CdTiO2S (Pmm2)

CdTiO2S was built from PbTiO2S (Pmm2; itself made from PbTiO3 by substitution) by replacing Pb by Cd.

How was it computed?
LDA: plane-wave DFT, gave the structure
MACE-MPA-0: machine-learned potential, relaxed for itself

Computing times, on virtual CPUs of a shared Intel Xeon (Granite Rapids) server
Method | k-points | One run
LDA | 11×9×10 | 32 s on 1 CPU
MACE-MPA-0 | n/a | under 1 s on 1 CPU
One run is the wall time to compute the 5-atom cell from scratch, at fixed geometry with those k-points, plus any analysis of its bands, orbitals and charges, which differs between methods.

A machine-learned potential finds that this structure, once disturbed, distorts and gains at least 107 meV per atom. The density of states is a broadened average over interpolated bands, and can be 20% or more from the value at the Fermi level itself. The formation energy's elemental references include the S8 molecule.

Where are the atoms?
data_CdTiO2S
_symmetry_space_group_name_H-M 'Pmm2'
_symmetry_Int_Tables_number 25
_cell_length_a 3.718
_cell_length_b 5.021
_cell_length_c 3.752
_cell_angle_alpha 90
_cell_angle_beta 90
_cell_angle_gamma 90
loop_
_atom_site_label
_atom_site_fract_x
_atom_site_fract_y
_atom_site_fract_z
O1 0 0.5 0.5202
O2 0.5 0.5 0.0344
S1 0.5 0 0.5354
Ti1 0.5 0.5 0.56
Cd1 0 0 0.0402

What does the calculation predict?
Property | LDA | MACE-MPA-0
Formation energy (eV/atom) | −1.920 | −1.809
Volume per atom (Å³) | 14.01 | 14.88
Density of states at E_F (states/eV per atom) | 0.14 | n/a

It has no band gap in LDA.

What is known of its stability?
At 0 K, MACE-MPA-0 finds it unstable, with imaginary vibration at the zone centre (down to 101i cm⁻¹).